Relaxed structures: ReI3

In ReI3, one I atom in 18 (site 3 of 6) was replaced by S or Cl. All runs used one cell of 24 atoms, in which the atoms and the lattice relaxed.

S substituting for I (site 3 of 6) in ReI3 (P21/m), 1 in 18, relaxed in r2SCAN+rVV10:
24
Lattice="-8.7385 0 0.0696 3.0991 0 -8.6018 0 -11.3212 0" pbc="T T T"
I 1.68 -4.632 -8.417
I 1.68 -1.029 -8.417
I 1.385 -8.491 -7.443
Re -4.57 -4.058 -7.347
Re -4.57 -1.602 -7.347
I -2.021 -4.602 -6.895
I -2.021 -1.059 -6.895
Re -5.293 -2.83 -5.297
I -5.251 -5.571 -5.174
S 1.325 -2.83 -5.19
I -5.251 -0.089 -5.174
I -2.377 -8.491 -4.948
I -0.385 -11.245 -3.417
I -6.611 -8.491 -3.389
I -0.385 -5.737 -3.417
I -3.492 -2.83 -3.365
Re -0.455 -8.491 -3.209
I -3.617 -10.284 -1.626
I -3.617 -6.697 -1.626
Re -1.075 -9.734 -1.212
Re -1.075 -7.248 -1.212
I -7.023 -2.83 -1.121
I -7.328 -10.301 -0.126
I -7.328 -6.681 -0.126

S substituting for I (site 3 of 6) in ReI3 (P21/m), 1 in 18, relaxed in rVV10:
24
Lattice="-8.7533 0 0.0686 3.1038 0 -8.5309 0 -11.4843 0" pbc="T T T"
I 1.654 -4.691 -8.331
I 1.654 -1.051 -8.331
I 1.381 -8.613 -7.332
Re -4.556 -4.117 -7.269
Re -4.556 -1.625 -7.269
I -1.958 -4.661 -6.851
I -1.958 -1.081 -6.851
Re -5.272 -2.871 -5.179
I -5.235 -5.657 -5.061
I -5.235 -0.085 -5.061
I -2.432 -8.613 -5.037
S 1.33 -2.871 -5.035
I -0.413 -11.418 -3.466
I -0.413 -5.808 -3.466
I -6.618 -8.613 -3.421
Re -0.486 -8.613 -3.257
I -3.415 -2.871 -3.244
I -3.69 -10.43 -1.604
I -3.69 -6.797 -1.604
Re -1.101 -9.878 -1.22
Re -1.101 -7.348 -1.22
I -7.045 -2.871 -1.17
I -7.318 -10.441 -0.135
I -7.318 -6.785 -0.135

Cl substituting for I (site 3 of 6) in ReI3 (P21/m), 1 in 18, relaxed in r2SCAN+rVV10:
24
Lattice="-8.7373 0 0.0062 3.0355 0 -8.7415 0 -11.2926 0" pbc="T T T"
I 1.625 -4.61 -8.586
I 1.625 -1.036 -8.586
I 1.258 -8.469 -7.608
Re -4.634 -4.06 -7.512
Re -4.634 -1.586 -7.512
I -2.119 -4.635 -6.971
I -2.119 -1.011 -6.971
Re -5.357 -2.823 -5.558
I -5.455 -5.565 -5.356
Cl 1.112 -2.823 -5.365
I -5.455 -0.081 -5.356
I -2.327 -8.469 -4.938
I -3.461 -2.823 -3.804
I -0.313 -11.223 -3.399
I -6.555 -8.469 -3.433
I -0.313 -5.716 -3.399
Re -0.408 -8.469 -3.202
I -3.589 -10.291 -1.707
I -3.589 -6.648 -1.707
Re -1.065 -9.709 -1.219
Re -1.065 -7.23 -1.219
I -6.924 -2.823 -1.121
I -7.33 -10.271 -0.148
I -7.33 -6.668 -0.148

Cl substituting for I (site 3 of 6) in ReI3 (P21/m), 1 in 18, relaxed in rVV10:
24
Lattice="-8.7449 0 0.0023 3.0343 0 -8.6469 0 -11.4679 0" pbc="T T T"
I 1.594 -4.672 -8.489
I 1.594 -1.062 -8.489
I 1.24 -8.601 -7.467
Re -4.617 -4.125 -7.422
Re -4.617 -1.609 -7.422
I -2.055 -4.696 -6.897
I -2.055 -1.038 -6.897
Re -5.341 -2.867 -5.428
I -5.442 -5.655 -5.229
Cl 1.102 -2.867 -5.209
I -5.442 -0.079 -5.229
I -2.392 -8.601 -5.006
I -3.397 -2.867 -3.664
I -6.553 -8.601 -3.466
I -0.334 -11.403 -3.437
I -0.334 -5.799 -3.437
Re -0.439 -8.601 -3.243
I -3.658 -10.448 -1.693
I -3.658 -6.754 -1.693
Re -1.091 -9.862 -1.221
Re -1.091 -7.34 -1.221
I -6.92 -2.867 -1.177
I -7.311 -10.421 -0.151
I -7.311 -6.78 -0.151
